Relaxed structures: Zr4Rh4SbAs3

A uniaxial stress strained Zr4Rh4SbAs3 along [001]. Positive strain is tensile. The atoms and the rest of the lattice relaxed, so that the only stress is the imposed one.

Zr4Rh4SbAs3 (P-43m), -0.75% uniaxial strain along [001], relaxed in HSE06 (VASP):
{"group": "P-42m", "cell": {"a": 6.119, "c": 6.057}, "sites": [["As", "1b", 0.5, 0.5, 0.5], ["As", "2e", 0, 0.5, 0], ["Rh", "4n", 0.2531, 0.2531, 0.2469], ["Sb", "1c", 0, 0, 0.5], ["Zr", "1a", 0, 0, 0], ["Zr", "1d", 0.5, 0.5, 0], ["Zr", "2f", 0, 0.5, 0.5]]}

Zr4Rh4SbAs3 (P-43m), -0.75% uniaxial strain along [001], relaxed in PBEsol (VASP):
{"group": "P-42m", "cell": {"a": 6.109, "c": 6.047}, "sites": [["As", "1b", 0.5, 0.5, 0.5], ["As", "2e", 0, 0.5, 0], ["Rh", "4n", 0.2533, 0.2533, 0.2467], ["Sb", "1c", 0, 0, 0.5], ["Zr", "1a", 0, 0, 0], ["Zr", "1d", 0.5, 0.5, 0], ["Zr", "2f", 0, 0.5, 0.5]]}

Zr4Rh4SbAs3 (P-43m), -0.75% uniaxial strain along [001], relaxed in r2SCAN (VASP):
{"group": "P-42m", "cell": {"a": 6.151, "c": 6.089}, "sites": [["As", "1b", 0.5, 0.5, 0.5], ["As", "2e", 0, 0.5, 0], ["Rh", "4n", 0.253, 0.253, 0.247], ["Sb", "1c", 0, 0, 0.5], ["Zr", "1a", 0, 0, 0], ["Zr", "1d", 0.5, 0.5, 0], ["Zr", "2f", 0, 0.5, 0.5]]}

Zr4Rh4SbAs3 (P-43m), -1.5% uniaxial strain along [001], relaxed in HSE06 (VASP):
{"group": "P-42m", "cell": {"a": 6.135, "c": 6.012}, "sites": [["As", "1b", 0.5, 0.5, 0.5], ["As", "2e", 0, 0.5, 0], ["Rh", "4n", 0.2531, 0.2531, 0.247], ["Sb", "1c", 0, 0, 0.5], ["Zr", "1a", 0, 0, 0], ["Zr", "1d", 0.5, 0.5, 0], ["Zr", "2f", 0, 0.5, 0.5]]}

Zr4Rh4SbAs3 (P-43m), -1.5% uniaxial strain along [001], relaxed in PBEsol (VASP):
{"group": "P-42m", "cell": {"a": 6.125, "c": 6.002}, "sites": [["As", "1b", 0.5, 0.5, 0.5], ["As", "2e", 0, 0.5, 0], ["Rh", "4n", 0.2533, 0.2533, 0.2467], ["Sb", "1c", 0, 0, 0.5], ["Zr", "1a", 0, 0, 0], ["Zr", "1d", 0.5, 0.5, 0], ["Zr", "2f", 0, 0.5, 0.5]]}

Zr4Rh4SbAs3 (P-43m), -1.5% uniaxial strain along [001], relaxed in r2SCAN (VASP):
{"group": "P-42m", "cell": {"a": 6.167, "c": 6.043}, "sites": [["As", "1b", 0.5, 0.5, 0.5], ["As", "2e", 0, 0.5, 0], ["Rh", "4n", 0.2531, 0.2531, 0.247], ["Sb", "1c", 0, 0, 0.5], ["Zr", "1a", 0, 0, 0], ["Zr", "1d", 0.5, 0.5, 0], ["Zr", "2f", 0, 0.5, 0.5]]}

Zr4Rh4SbAs3 (P-43m), -2.25% uniaxial strain along [001], relaxed in HSE06 (VASP):
{"group": "P-42m", "cell": {"a": 6.151, "c": 5.966}, "sites": [["As", "1b", 0.5, 0.5, 0.5], ["As", "2e", 0, 0.5, 0], ["Rh", "4n", 0.2531, 0.2531, 0.247], ["Sb", "1c", 0, 0, 0.5], ["Zr", "1a", 0, 0, 0], ["Zr", "1d", 0.5, 0.5, 0], ["Zr", "2f", 0, 0.5, 0.5]]}

Zr4Rh4SbAs3 (P-43m), -2.25% uniaxial strain along [001], relaxed in PBEsol (VASP):
{"group": "P-42m", "cell": {"a": 6.142, "c": 5.956}, "sites": [["As", "1b", 0.5, 0.5, 0.5], ["As", "2e", 0, 0.5, 0], ["Rh", "4n", 0.2534, 0.2534, 0.2467], ["Sb", "1c", 0, 0, 0.5], ["Zr", "1a", 0, 0, 0], ["Zr", "1d", 0.5, 0.5, 0], ["Zr", "2f", 0, 0.5, 0.5]]}

Zr4Rh4SbAs3 (P-43m), -2.25% uniaxial strain along [001], relaxed in r2SCAN (VASP):
{"group": "P-42m", "cell": {"a": 6.183, "c": 5.997}, "sites": [["As", "1b", 0.5, 0.5, 0.5], ["As", "2e", 0, 0.5, 0], ["Rh", "4n", 0.2531, 0.2531, 0.247], ["Sb", "1c", 0, 0, 0.5], ["Zr", "1a", 0, 0, 0], ["Zr", "1d", 0.5, 0.5, 0], ["Zr", "2f", 0, 0.5, 0.5]]}

Zr4Rh4SbAs3 (P-43m), -2.25% uniaxial strain along [001], other dimensions held, relaxed in HSE06 (VASP):
{"group": "P-42m", "cell": {"a": 6.103, "c": 5.966}, "sites": [["As", "1b", 0.5, 0.5, 0.5], ["As", "2e", 0, 0.5, 0], ["Rh", "4n", 0.2532, 0.2532, 0.2468], ["Sb", "1c", 0, 0, 0.5], ["Zr", "1a", 0, 0, 0], ["Zr", "1d", 0.5, 0.5, 0], ["Zr", "2f", 0, 0.5, 0.5]]}

Zr4Rh4SbAs3 (P-43m), -2.25% uniaxial strain along [001], other dimensions held, relaxed in PBEsol (VASP):
{"group": "P-42m", "cell": {"a": 6.093, "c": 5.956}, "sites": [["As", "1b", 0.5, 0.5, 0.5], ["As", "2e", 0, 0.5, 0], ["Rh", "4n", 0.2535, 0.2535, 0.2466], ["Sb", "1c", 0, 0, 0.5], ["Zr", "1a", 0, 0, 0], ["Zr", "1d", 0.5, 0.5, 0], ["Zr", "2f", 0, 0.5, 0.5]]}

Zr4Rh4SbAs3 (P-43m), -2.25% uniaxial strain along [001], other dimensions held, relaxed in r2SCAN (VASP):
{"group": "P-42m", "cell": {"a": 6.135, "c": 5.997}, "sites": [["As", "1b", 0.5, 0.5, 0.5], ["As", "2e", 0, 0.5, 0], ["Rh", "4n", 0.2532, 0.2532, 0.2469], ["Sb", "1c", 0, 0, 0.5], ["Zr", "1a", 0, 0, 0], ["Zr", "1d", 0.5, 0.5, 0], ["Zr", "2f", 0, 0.5, 0.5]]}
